BaPtZn2Sn (I4mm)

BaPtZn2Sn was modelled from BaPtZn2Ge (I4mm) by replacing Ge by Sn.

r2SCAN: meta-GGA DFT (our DFT code), gave the structure
HSE06: hybrid DFT (our DFT code), relaxed for itself

Computing times, on virtual CPUs of a shared AMD EPYC server
Method | k-points | One run
r2SCAN (our DFT code) | 9×9×9 | 89 s on 1 CPU
MS0 (VASP) | 9×9×9 | not given
r2SCAN+SOC (our DFT code) | 9×9×9 | 3 min on 1 CPU
HSE06 (our DFT code) | 7×7×7 | 2.5 min on 4 CPUs
HSEsol (our DFT code) | 7×7×7 | 1.7 min on 4 CPUs
One run is the wall time to compute the 5-atom cell from scratch, at fixed geometry with those k-points, plus any analysis of its bands, orbitals and charges, which differs between methods.

The plasma energy is the unscreened one, from the bands' slopes on the Fermi surface, which was sampled on a fine grid of its own, and not on the k-mesh. It is not the plasmon's energy, which is shifted by transitions between bands. Among metals that have been measured, Drude fits to optical data mostly come within 10% of such values for simple and noble metals. They are up to about 40% lower for transition metals and their compounds, and lower still for strongly correlated ones. The mean over directions is a root mean square. Spin-orbit coupling can matter with Pt: in tests on metals with 5d elements, it lowered the plasma energy by 5% typically and 17% at most. The product ρλ of resistivity and mean free path follows from the Fermi surface alone, which was sampled on a fine grid of its own, and not on the k-mesh. It assumes one mean free path λ for all electrons, and gives neither ρ nor λ by itself. The smaller it is, the less resistivity a thin film's or wire's surfaces add. As a guide to real films it is rough: among metals that have been measured, fits to resistivity against thickness match it for some, and are larger for most, at times tenfold. The mean over directions is a harmonic one. Spin-orbit coupling can matter with Pt: in tests on W and Pt, it raised ρλ by 10 to 25%. HSE06 tends to make a metal's bands too wide and its moments too large, so a GGA is often nearer to measurement.

{"space_group": "I4mm (No. 107)", "abc_angstrom": [4.672, 4.672, 10.653], "angles": [90, 90, 90], "sites": [["Zn", "4b", 0, 0.5, 0.2413], ["Sn", "2a", 0, 0, 0.3823], ["Ba", "2a", 0, 0, 0.0019], ["Pt", "2a", 0, 0, 0.6341]]}

At 0 K, PBEsol in our DFT code finds an imaginary vibration in a supercell of 135 atoms, which may only come from too few k-points, though HSE06 finds no imaginary vibration at the zone centre.

Property | r2SCAN | HSE06
Formation energy (eV/atom) | −0.562 | −0.563
Volume per atom (Å³) | 23.25 | 23.55
Drude plasma energy (mean over directions), in eV | 4.14 | n/a
Resistivity times mean free path, ρλ (mean over directions), in 10⁻¹⁶ Ω m² | 20.0 | n/a

It has no band gap in r2SCAN. It has none in HSE06 or HSEsol either. BLYP in the program VASP disagrees on the volume per atom, giving 25.77 Å³.